Relaxed structures: Co2MnGa

In Co2MnGa, every Co atom was replaced by Cu or Pd. Each began in the structure of Co2MnGa, and the atoms and the lattice relaxed within its symmetry.

Co2MnGa (Fm-3m), spin-polarized, relaxed in PBEsol (GPAW):
{"group": "Fm-3m", "cell": {"a": 5.656}, "sites": [["Co", "8c", 0.25, 0.25, 0.25], ["Ga", "4b", 0, 0, 0.5], ["Mn", "4a", 0, 0, 0]]}

Co2MnGa (Fm-3m), spin-polarized, relaxed in rVV10 (VASP):
{"group": "Fm-3m", "cell": {"a": 5.737}, "sites": [["Co", "8c", 0.25, 0.25, 0.25], ["Ga", "4b", 0, 0, 0.5], ["Mn", "4a", 0, 0, 0]]}

Cu2MnGa (Fm-3m), spin-polarized, relaxed in PBEsol (GPAW):
{"group": "Fm-3m", "cell": {"a": 5.862}, "sites": [["Cu", "8c", 0.25, 0.25, 0.25], ["Ga", "4b", 0, 0, 0.5], ["Mn", "4a", 0, 0, 0]]}

Cu2MnGa (Fm-3m), spin-polarized, relaxed in rVV10 (VASP):
{"group": "Fm-3m", "cell": {"a": 5.973}, "sites": [["Cu", "8c", 0.25, 0.25, 0.25], ["Ga", "4b", 0, 0, 0.5], ["Mn", "4a", 0, 0, 0]]}

Cu2MnGa (Fm-3m), spin-polarized, relaxed in r2SCAN-L (VASP):
{"group": "Fm-3m", "cell": {"a": 5.923}, "sites": [["Cu", "8c", 0.25, 0.25, 0.25], ["Ga", "4b", 0, 0, 0.5], ["Mn", "4a", 0, 0, 0]]}

Pd2MnGa (Fm-3m), spin-polarized, unstable to distortion according to a learned potential, relaxed in rVV10 (VASP):
{"group": "Fm-3m", "cell": {"a": 6.235}, "sites": [["Ga", "4b", 0, 0, 0.5], ["Mn", "4a", 0, 0, 0], ["Pd", "8c", 0.25, 0.25, 0.25]]}

Pd2MnGa (Fm-3m), spin-polarized, unstable to distortion according to a learned potential, relaxed in r2SCAN-L (VASP):
{"group": "Fm-3m", "cell": {"a": 6.184}, "sites": [["Ga", "4b", 0, 0, 0.5], ["Mn", "4a", 0, 0, 0], ["Pd", "8c", 0.25, 0.25, 0.25]]}

Pd2MnGa (Fm-3m), held on the lattice of Co2MnGa, spin-polarized, relaxed in PBEsol (GPAW):
{"group": "Fm-3m", "cell": {"a": 5.656}, "sites": [["Ga", "4b", 0, 0, 0.5], ["Mn", "4a", 0, 0, 0], ["Pd", "8c", 0.25, 0.25, 0.25]]}

Pd2MnGa (Fm-3m), held on the lattice of Co2MnGa, spin-polarized, relaxed in rVV10 (VASP):
{"group": "Fm-3m", "cell": {"a": 5.737}, "sites": [["Ga", "4b", 0, 0, 0.5], ["Mn", "4a", 0, 0, 0], ["Pd", "8c", 0.25, 0.25, 0.25]]}

Pd2MnGa (Fm-3m), held on the lattice of Co2MnGa, spin-polarized, relaxed in r2SCAN (VASP):
{"group": "Fm-3m", "cell": {"a": 5.679}, "sites": [["Ga", "4b", 0, 0, 0.5], ["Mn", "4a", 0, 0, 0], ["Pd", "8c", 0.25, 0.25, 0.25]]}

Pd2MnGa (Fm-3m), held on the lattice of Co2MnGa, spin-polarized, relaxed in r2SCAN-L (VASP):
{"group": "Fm-3m", "cell": {"a": 5.685}, "sites": [["Ga", "4b", 0, 0, 0.5], ["Mn", "4a", 0, 0, 0], ["Pd", "8c", 0.25, 0.25, 0.25]]}
